Relaxed structures: TlCdZrF7

In TlCdZrF7, one Cd atom in 4 was replaced by Zn or In. All runs used one cell of 40 atoms, in which the atoms and the lattice relaxed.

TlCdZrF7 (Cmcm), relaxed in HSE06:
{"group": "Cmcm", "cell": {"a": 6.861, "b": 11.237, "c": 8.549}, "sites": [["Cd", "4c", 0, 0.3091, 0.25], ["F", "4c", 0, 0.4895, 0.75], ["F", "8f", 0, 0.2997, 0.5144], ["F", "8g", 0.1765, 0.1545, 0.75], ["F", "8g", 0.2059, 0.1424, 0.25], ["Tl", "4a", 0, 0, 0], ["Zr", "4c", 0, 0.3084, 0.75]]}

TlCdZrF7 (Cmcm), relaxed in PBEsol:
{"group": "Cmcm", "cell": {"a": 6.829, "b": 11.046, "c": 8.498}, "sites": [["Cd", "4c", 0, 0.3077, 0.25], ["F", "4c", 0, 0.4902, 0.75], ["F", "8f", 0, 0.2963, 0.5136], ["F", "8g", 0.1771, 0.1503, 0.75], ["F", "8g", 0.2045, 0.1414, 0.25], ["Tl", "4a", 0, 0, 0], ["Zr", "4c", 0, 0.3068, 0.75]]}

Zn substituting for Cd in TlCdZrF7 (Cmcm), 1 in 4, relaxed in HSE06:
40
Lattice="-6.7898 -0.0659 0.0053 3.335 -5.6271 8.4507 3.4414 5.6292 8.4094" pbc="T T T"
F -3.386 -0.136 2.015
F -3.332 -2.188 4.233
Tl 0.032 0.002 4.204
F -3.396 1.898 4.312
F -2.246 3.759 6.104
F 1.468 -2.031 6.225
F -1.049 -1.695 6.185
F 2.138 3.789 6.157
Zn -3.263 -2.05 6.316
Zr -3.411 2.021 6.314
Cd -0.04 3.453 6.309
F -2.208 -3.779 6.354
Zr -0.035 -3.54 6.353
F -3.357 -0.051 6.406
F -1.392 1.525 6.426
F 1.395 1.503 6.427
F -0.097 -3.2 8.331
F -3.371 2.318 8.303
Tl -3.351 -5.621 8.37
F -3.362 -2.221 8.398
Tl 0.024 -0.022 8.483
F -0.011 3.351 8.587
F 3.398 -0.096 10.243
F 2.177 -3.854 10.314
F -2.209 -3.902 10.367
Zr 3.383 -2.118 10.436
Cd -0.01 -3.494 10.545
F 1.244 1.75 10.538
Cd 3.443 2.162 10.533
F 1.383 -1.577 10.609
F -1.154 1.727 10.597
Zr 0.054 3.475 10.606
F -1.415 -1.629 10.697
F -1.952 4.007 10.735
F 2.062 4.031 10.671
F 3.331 -2.285 12.458
Tl -0.031 0.019 12.715
F 3.39 1.956 12.761
F 5.214 1.188 14.87
F 2.989 0.092 14.973

Zn substituting for Cd in TlCdZrF7 (Cmcm), 1 in 4, relaxed in PBEsol:
40
Lattice="-6.7509 -0.0549 0.0073 3.3215 -5.5224 8.3842 3.4113 5.4803 8.3202" pbc="T T T"
F -3.372 -0.131 1.884
F -5.373 -1.577 2.372
F -1.378 -1.555 2.372
F -3.357 -2.221 4.222
Tl 0.03 0.037 4.187
F -3.382 1.766 4.267
F -2.208 3.708 5.982
F 2.143 3.742 6.024
F 1.401 -1.885 6.115
F -1.104 -1.657 6.05
Cd -0.022 3.361 6.246
F -2.174 -3.779 6.31
Zr -0.024 -3.444 6.307
Zn -3.288 -2.068 6.26
Zr -3.383 1.98 6.261
F -3.345 -0.072 6.44
F -1.37 1.468 6.389
F 1.377 1.464 6.398
F -3.354 2.394 8.231
Tl -3.282 -5.485 8.262
F -0.092 -2.994 8.268
F -3.391 -2.298 8.295
Tl 0.02 -0.014 8.411
F -0.012 3.172 8.499
F 3.375 -0.111 9.97
F -2.184 -3.866 10.249
F 2.159 -3.836 10.234
Zr 3.358 -2.102 10.331
F 1.233 1.633 10.422
Cd 3.409 2.099 10.441
Cd -0.009 -3.412 10.457
F -1.168 1.609 10.476
Zr 0.038 3.357 10.507
F -1.415 -1.58 10.649
F 1.369 -1.539 10.567
F 3.32 -2.284 12.349
Tl -0.058 0.015 12.596
F 3.365 1.729 12.644
F 5.255 1.228 14.729
F 3.061 0.055 15.025

Zn substituting for Cd in TlCdZrF7 (Cmcm), 1 in 4, relaxed in r2SCAN:
40
Lattice="-6.755 -0.0495 0.0073 3.3279 -5.5211 8.3883 3.4089 5.4913 8.336" pbc="T T T"
F -3.373 -0.123 1.857
F -5.375 -1.571 2.366
F -1.374 -1.549 2.368
F -3.36 -2.212 4.23
Tl 0.038 0.048 4.2
F -3.391 1.771 4.271
F -2.202 3.712 5.991
F 2.149 3.752 6.043
F 1.386 -1.861 6.111
F -1.127 -1.655 6.057
F -2.172 -3.787 6.315
Zr -0.027 -3.435 6.312
Zn -3.302 -2.073 6.265
Zr -3.384 1.984 6.273
Cd -0.018 3.371 6.257
F 1.861 -4.215 6.421
F -3.355 -0.074 6.449
F -1.37 1.47 6.398
F 1.374 1.474 6.407
F -3.355 2.401 8.248
Tl -3.292 -5.498 8.291
F -0.096 -2.987 8.279
F -3.395 -2.302 8.292
Tl 0.012 -0.008 8.426
F -0.012 3.17 8.508
F 3.376 -0.098 9.941
F 2.16 -3.827 10.245
F -2.183 -3.854 10.267
Zr 3.362 -2.091 10.334
F 1.235 1.645 10.447
Cd -0.007 -3.404 10.468
F -1.171 1.624 10.497
Cd 3.411 2.105 10.456
Zr 0.037 3.373 10.522
F -1.413 -1.561 10.648
F 1.372 -1.528 10.583
F 3.329 -2.26 12.362
Tl -0.04 0.03 12.621
F 3.366 1.739 12.659
F 3.084 0.065 15.048

In substituting for Cd in TlCdZrF7 (Cmcm), 1 in 4, spin-polarized, relaxed in HSE06:
{"group": "Imm2", "cell": {"a": 6.895, "b": 17.181, "c": 11.285}, "sites": [["Cd", "2a", 0, 0, 0.6912], ["Cd", "4d", 0, 0.2502, 0.3093], ["F", "2a", 0, 0, 0.4924], ["F", "2b", 0, 0.5, 0.4839], ["F", "4c", 0.1728, 0, 0.1574], ["F", "4c", 0.176, 0.5, 0.1509], ["F", "4c", 0.2076, 0, 0.8536], ["F", "4c", 0.2093, 0.5, 0.8627], ["F", "4d", 0, 0.1176, 0.3044], ["F", "4d", 0, 0.1309, 0.6963], ["F", "4d", 0, 0.2489, 0.511], ["F", "4d", 0, 0.3646, 0.7071], ["F", "4d", 0, 0.3825, 0.2955], ["F", "8e", 0.1768, 0.2449, 0.8449], ["F", "8e", 0.2068, 0.2484, 0.143], ["In", "2b", 0, 0.5, 0.6876], ["Tl", "4d", 0, 0.1269, 0.0001], ["Tl", "4d", 0, 0.3757, 0.9991], ["Zr", "2a", 0, 0, 0.3125], ["Zr", "2b", 0, 0.5, 0.3031], ["Zr", "4d", 0, 0.2478, 0.6916]]}

In substituting for Cd in TlCdZrF7 (Cmcm), 1 in 4, spin-polarized, relaxed in PBEsol:
{"group": "Imm2", "cell": {"a": 6.859, "b": 17.041, "c": 11.106}, "sites": [["Cd", "2a", 0, 0, 0.6915], ["Cd", "4d", 0, 0.2507, 0.3089], ["F", "2a", 0, 0, 0.492], ["F", "2b", 0, 0.5, 0.4825], ["F", "4c", 0.1731, 0, 0.1534], ["F", "4c", 0.1769, 0.5, 0.1444], ["F", "4c", 0.206, 0.5, 0.8625], ["F", "4c", 0.2066, 0, 0.8522], ["F", "4d", 0, 0.1183, 0.3044], ["F", "4d", 0, 0.1316, 0.6923], ["F", "4d", 0, 0.2559, 0.5113], ["F", "4d", 0, 0.3662, 0.7224], ["F", "4d", 0, 0.382, 0.2867], ["F", "8e", 0.1776, 0.2423, 0.8493], ["F", "8e", 0.2056, 0.2451, 0.1432], ["In", "2b", 0, 0.5, 0.6895], ["Tl", "4d", 0, 0.1287, 0.0008], ["Tl", "4d", 0, 0.3774, 0.9992], ["Zr", "2a", 0, 0, 0.3103], ["Zr", "2b", 0, 0.5, 0.2998], ["Zr", "4d", 0, 0.2492, 0.6939]]}

In substituting for Cd in TlCdZrF7 (Cmcm), 1 in 4, spin-polarized, relaxed in r2SCAN:
{"group": "Imm2", "cell": {"a": 6.864, "b": 17.06, "c": 11.135}, "sites": [["Cd", "2b", 0, 0.5, 0.3089], ["Cd", "4d", 0, 0.2493, 0.6908], ["F", "2a", 0, 0, 0.5177], ["F", "2b", 0, 0.5, 0.508], ["F", "4c", 0.1733, 0.5, 0.8464], ["F", "4c", 0.1773, 0, 0.8554], ["F", "4c", 0.2054, 0, 0.1381], ["F", "4c", 0.2061, 0.5, 0.1478], ["F", "4d", 0, 0.1182, 0.7135], ["F", "4d", 0, 0.1335, 0.2763], ["F", "4d", 0, 0.2429, 0.4889], ["F", "4d", 0, 0.3685, 0.3079], ["F", "4d", 0, 0.3814, 0.6959], ["F", "8e", 0.1778, 0.2577, 0.1508], ["F", "8e", 0.2054, 0.2547, 0.8567], ["In", "2a", 0, 0, 0.3109], ["Tl", "4d", 0, 0.1236, 0.0005], ["Tl", "4d", 0, 0.3724, 0.9997], ["Zr", "2a", 0, 0, 0.7004], ["Zr", "2b", 0, 0.5, 0.6897], ["Zr", "4d", 0, 0.2507, 0.3061]]}
